Relaxed structures: Ca2Pt3AgGe4

One point defect at a time was put into Ca2Pt3AgGe4: Pt vacancy (4-fold site); Pt vacancy (5-fold site). The perfect cell has 30 atoms. Its lattice was held, and the atoms relaxed.

Ca2Pt3AgGe4 (P-4m2), relaxed in r2SCAN:
{"group": "P-4m2", "cell": {"a": 4.339, "c": 10.177}, "sites": [["Ag", "1b", 0.5, 0.5, 0], ["Ca", "2g", 0, 0.5, 0.7465], ["Ge", "1c", 0.5, 0.5, 0.5], ["Ge", "1d", 0, 0, 0.5], ["Ge", "2g", 0, 0.5, 0.1359], ["Pt", "1a", 0, 0, 0], ["Pt", "2g", 0, 0.5, 0.3768]]}

Ca2Pt3AgGe4 (P-4m2), relaxed in PBEsol:
{"group": "P-4m2", "cell": {"a": 4.31, "c": 10.151}, "sites": [["Ag", "1b", 0.5, 0.5, 0], ["Ca", "2g", 0, 0.5, 0.747], ["Ge", "1c", 0.5, 0.5, 0.5], ["Ge", "1d", 0, 0, 0.5], ["Ge", "2g", 0, 0.5, 0.1352], ["Pt", "1a", 0, 0, 0], ["Pt", "2g", 0, 0.5, 0.3754]]}

Ca2Pt3AgGe4 (P-4m2), relaxed in r2SCAN+D3(BJ):
{"group": "P-4m2", "cell": {"a": 4.307, "c": 10.149}, "sites": [["Ag", "1b", 0.5, 0.5, 0], ["Ca", "2g", 0, 0.5, 0.7466], ["Ge", "1c", 0.5, 0.5, 0.5], ["Ge", "1d", 0, 0, 0.5], ["Ge", "2g", 0, 0.5, 0.1361], ["Pt", "1a", 0, 0, 0], ["Pt", "2g", 0, 0.5, 0.376]]}

A neutral Pt vacancy (4-fold site) in Ca2Pt3AgGe4 (P-4m2), 30-atom cell, relaxed in r2SCAN:
{"group": "C222", "cell": {"a": 6.137, "b": 18.41, "c": 10.177}, "sites": [["Ag", "2b", 0, 0.5, 0], ["Ag", "4g", 0, 0.1641, 0], ["Ca", "4k", 0.25, 0.25, 0.7431], ["Ca", "8l", 0.2469, 0.0828, 0.2489], ["Ge", "2c", 0, 0.5, 0.5], ["Ge", "2d", 0, 0, 0.5], ["Ge", "4h", 0, 0.165, 0.5], ["Ge", "4h", 0, 0.3353, 0.5], ["Ge", "4k", 0.25, 0.25, 0.1398], ["Ge", "8l", 0.2333, 0.4118, 0.8651], ["Pt", "4g", 0, 0.3275, 0], ["Pt", "4k", 0.25, 0.25, 0.3821], ["Pt", "8l", 0.2495, 0.0822, 0.6259]]}

A neutral Pt vacancy (4-fold site) in Ca2Pt3AgGe4 (P-4m2), 30-atom cell, relaxed in PBEsol:
{"group": "C222", "cell": {"a": 6.096, "b": 18.287, "c": 10.151}, "sites": [["Ag", "2b", 0, 0.5, 0], ["Ag", "4g", 0, 0.1658, 0], ["Ca", "4k", 0.25, 0.25, 0.7435], ["Ca", "8l", 0.2487, 0.0832, 0.2485], ["Ge", "2c", 0, 0.5, 0.5], ["Ge", "2d", 0, 0, 0.5], ["Ge", "4h", 0, 0.1647, 0.5], ["Ge", "4h", 0, 0.3357, 0.5], ["Ge", "4k", 0.25, 0.25, 0.1401], ["Ge", "8l", 0.2383, 0.4129, 0.8676], ["Pt", "4g", 0, 0.3281, 0], ["Pt", "4k", 0.25, 0.25, 0.3813], ["Pt", "8l", 0.2491, 0.0819, 0.6282]]}

A neutral Pt vacancy (5-fold site) in Ca2Pt3AgGe4 (P-4m2), 30-atom cell, relaxed in r2SCAN:
29
Lattice="4.3392 4.3392 0 -8.6784 4.3392 0 0 0 10.1766" pbc="T T T"
Pt -4.339 4.339 0.015
Ag -2.17 6.509 0.019
Ge 2.17 4.339 1.235
Ge -6.483 4.302 1.455
Ge -2.196 4.377 1.455
Ca 0 2.17 2.451
Ca -4.34 2.173 2.643
Ca -4.339 6.506 2.643
Pt 2.17 4.339 3.661
Pt -2.103 4.266 3.918
Pt -6.575 4.413 3.918
Ge -4.339 4.339 5.101
Ge -2.17 6.509 5.097
Ge -0.093 0.179 5.152
Ge -1.981 2.074 5.168
Ge 1.981 2.265 5.168
Ge 0.093 4.16 5.152
Pt 0.083 6.427 6.267
Pt -4.422 6.591 6.267
Ca -6.506 4.334 7.549
Ca -2.172 4.345 7.549
Ca 2.17 4.339 7.685
Ge -4.387 2.212 8.736
Ge -4.291 6.466 8.736
Ge 0 2.17 8.852
Ag -2.233 2.262 10.139
Ag -6.445 6.416 10.139
Pt -0.049 4.379 10.151
Pt -4.291 8.639 10.151

A neutral Pt vacancy (5-fold site) in Ca2Pt3AgGe4 (P-4m2), 30-atom cell, relaxed in PBEsol:
29
Lattice="4.3102 4.3102 0 -8.6204 4.3102 0 0 0 10.151" pbc="T T T"
Pt -4.31 4.31 0.006
Ag -2.155 6.465 0.012
Ge 2.155 4.31 1.298
Ge -6.457 4.296 1.411
Ge -2.163 4.324 1.411
Ca 0 2.155 2.471
Ca -4.304 2.152 2.619
Ca -4.316 6.469 2.619
Pt 2.155 4.31 3.737
Pt -2.106 4.251 3.859
Pt -6.515 4.37 3.859
Ge -4.31 4.31 5.076
Ge -2.155 6.465 5.066
Ge -0.049 0.184 5.172
Ge -1.96 2.104 5.195
Ge 1.96 2.206 5.195
Ge 0.049 4.126 5.172
Pt 0.063 6.399 6.271
Pt -4.373 6.531 6.271
Ca -6.446 4.292 7.55
Ca -2.174 4.328 7.55
Ca 2.155 4.31 7.632
Ge -4.336 2.176 8.735
Ge 0 2.155 8.713
Ge -4.284 6.444 8.735
Ag -2.168 2.2 10.105
Pt -8.598 4.299 10.116
Pt -0.022 4.321 10.116
Ag -6.452 6.421 10.105

A neutral Pt vacancy (5-fold site) in Ca2Pt3AgGe4 (P-4m2), 30-atom cell, relaxed in r2SCAN+D3(BJ):
29
Lattice="4.3073 4.3073 0 -8.6146 4.3073 0 0 0 10.1494" pbc="T T T"
Ag -2.154 6.461 0.005
Ge 2.154 4.307 1.297
Ge -6.446 4.285 1.425
Ge -2.169 4.329 1.425
Ca 0 2.154 2.461
Ca -4.314 6.466 2.63
Ca 0.007 6.456 2.63
Pt 2.154 4.307 3.728
Pt -2.101 4.244 3.868
Pt -6.513 4.371 3.868
Ge -4.307 4.307 5.077
Ge -2.154 6.461 5.069
Ge -0.055 0.208 5.171
Ge -1.933 2.097 5.197
Ge 1.933 2.21 5.197
Ge 0.055 4.099 5.171
Pt 0.077 6.382 6.244
Pt -4.384 6.54 6.244
Ca -6.45 4.296 7.54
Ca -2.165 4.319 7.54
Ca 2.154 4.307 7.635
Ge -4.341 2.179 8.708
Ge -4.274 6.435 8.708
Ge 0 2.154 8.755
Ag -2.19 2.208 10.108
Pt -4.307 4.307 10.148
Pt -0.025 4.326 10.123
Ag -6.425 6.407 10.108
Pt -4.282 8.596 10.123
